Relaxed structures: Na2UO4

Shear strain was applied to Na2UO4 between [010] and [100]. The strain is the decrease of the right angle between them, in hundredths of a radian. Indices refer to the conventional cell of the ordered crystal (Pbam). Only the atoms relaxed in the strained cells.

Na2UO4 (Pbam), relaxed in LDA:
{"group": "Pbam", "cell": {"a": 5.571, "b": 9.453, "c": 3.476}, "sites": [["Na", "4h", 0.059, 0.6839, 0.5], ["O", "4g", 0.1475, 0.1833, 0], ["O", "4h", 0.2124, 0.9473, 0.5], ["U", "2a", 0, 0, 0]]}

Na2UO4 (Pbam), +1.5% shear strain between [010] and [100], relaxed in r2SCAN:
{"group": "P2/m", "cell": {"a": 5.686, "b": 3.511, "c": 9.692, "beta": 90.86}, "sites": [["Na", "2n", 0.0577, 0.5, 0.3165], ["Na", "2n", 0.4403, 0.5, 0.8155], ["O", "2m", 0.1447, 0, 0.8221], ["O", "2m", 0.3547, 0, 0.3205], ["O", "2n", 0.2114, 0.5, 0.0548], ["O", "2n", 0.2885, 0.5, 0.5528], ["U", "1a", 0, 0, 0], ["U", "1g", 0.5, 0, 0.5]]}

Na2UO4 (Pbam), +1.5% shear strain between [010] and [100], relaxed in PBEsol:
{"group": "P2/m", "cell": {"a": 5.687, "b": 3.494, "c": 9.757, "beta": 90.86}, "sites": [["Na", "2n", 0.0562, 0.5, 0.3158], ["Na", "2n", 0.4421, 0.5, 0.8149], ["O", "2m", 0.146, 0, 0.8229], ["O", "2m", 0.3537, 0, 0.3211], ["O", "2n", 0.2089, 0.5, 0.0546], ["O", "2n", 0.2909, 0.5, 0.5524], ["U", "1a", 0, 0, 0], ["U", "1g", 0.5, 0, 0.5]]}

Na2UO4 (Pbam), +1.5% shear strain between [010] and [100], relaxed in LDA:
{"group": "P2/m", "cell": {"a": 5.571, "b": 3.476, "c": 9.454, "beta": 90.86}, "sites": [["Na", "2n", 0.0579, 0.5, 0.3165], ["Na", "2n", 0.4398, 0.5, 0.8156], ["O", "2m", 0.1473, 0, 0.8176], ["O", "2m", 0.3521, 0, 0.3159], ["O", "2n", 0.2125, 0.5, 0.0537], ["O", "2n", 0.2876, 0.5, 0.5518], ["U", "1a", 0, 0, 0], ["U", "1g", 0.5, 0, 0.5]]}

Na2UO4 (Pbam), +3% shear strain between [010] and [100], relaxed in r2SCAN:
{"group": "P2/m", "cell": {"a": 5.686, "b": 3.511, "c": 9.692, "beta": 91.72}, "sites": [["Na", "2n", 0.0566, 0.5, 0.3168], ["Na", "2n", 0.4393, 0.5, 0.8148], ["O", "2m", 0.1448, 0, 0.8231], ["O", "2m", 0.3542, 0, 0.3197], ["O", "2n", 0.2112, 0.5, 0.056], ["O", "2n", 0.2886, 0.5, 0.552], ["U", "1a", 0, 0, 0], ["U", "1g", 0.5, 0, 0.5]]}

Na2UO4 (Pbam), +3% shear strain between [010] and [100], relaxed in PBEsol:
{"group": "P2/m", "cell": {"a": 5.687, "b": 3.494, "c": 9.757, "beta": 91.72}, "sites": [["Na", "2n", 0.0553, 0.5, 0.3161], ["Na", "2n", 0.4413, 0.5, 0.8143], ["O", "2m", 0.1461, 0, 0.8239], ["O", "2m", 0.3532, 0, 0.3203], ["O", "2n", 0.2087, 0.5, 0.0558], ["O", "2n", 0.291, 0.5, 0.5514], ["U", "1a", 0, 0, 0], ["U", "1g", 0.5, 0, 0.5]]}

Na2UO4 (Pbam), +3% shear strain between [010] and [100], relaxed in LDA:
{"group": "P2/m", "cell": {"a": 5.571, "b": 3.476, "c": 9.455, "beta": 91.72}, "sites": [["Na", "2n", 0.0567, 0.5, 0.3168], ["Na", "2n", 0.4388, 0.5, 0.815], ["O", "2m", 0.1473, 0, 0.8186], ["O", "2m", 0.3515, 0, 0.3151], ["O", "2n", 0.2124, 0.5, 0.0548], ["O", "2n", 0.2877, 0.5, 0.551], ["U", "1a", 0, 0, 0], ["U", "1g", 0.5, 0, 0.5]]}

Na2UO4 (Pbam), +4.5% shear strain between [010] and [100], relaxed in r2SCAN:
{"group": "P2/m", "cell": {"a": 5.687, "b": 3.511, "c": 9.694, "beta": 92.58}, "sites": [["Na", "2n", 0.0555, 0.5, 0.317], ["Na", "2n", 0.4385, 0.5, 0.814], ["O", "2m", 0.1451, 0, 0.8241], ["O", "2m", 0.3533, 0, 0.319], ["O", "2n", 0.211, 0.5, 0.0573], ["O", "2n", 0.2888, 0.5, 0.5512], ["U", "1a", 0, 0, 0], ["U", "1g", 0.5, 0, 0.5]]}

Na2UO4 (Pbam), +4.5% shear strain between [010] and [100], relaxed in PBEsol:
{"group": "P2/m", "cell": {"a": 5.688, "b": 3.494, "c": 9.759, "beta": 92.58}, "sites": [["Na", "2n", 0.0544, 0.5, 0.3162], ["Na", "2n", 0.4406, 0.5, 0.8135], ["O", "2m", 0.1464, 0, 0.8249], ["O", "2m", 0.3525, 0, 0.3195], ["O", "2n", 0.2085, 0.5, 0.0571], ["O", "2n", 0.291, 0.5, 0.5506], ["U", "1a", 0, 0, 0], ["U", "1g", 0.5, 0, 0.5]]}

Na2UO4 (Pbam), +4.5% shear strain between [010] and [100], relaxed in LDA:
{"group": "P2/m", "cell": {"a": 5.572, "b": 3.476, "c": 9.456, "beta": 92.58}, "sites": [["Na", "2n", 0.0555, 0.5, 0.317], ["Na", "2n", 0.4378, 0.5, 0.8144], ["O", "2m", 0.1476, 0, 0.8196], ["O", "2m", 0.3506, 0, 0.3143], ["O", "2n", 0.2122, 0.5, 0.0559], ["O", "2n", 0.2879, 0.5, 0.5503], ["U", "1a", 0, 0, 0], ["U", "1g", 0.5, 0, 0.5]]}
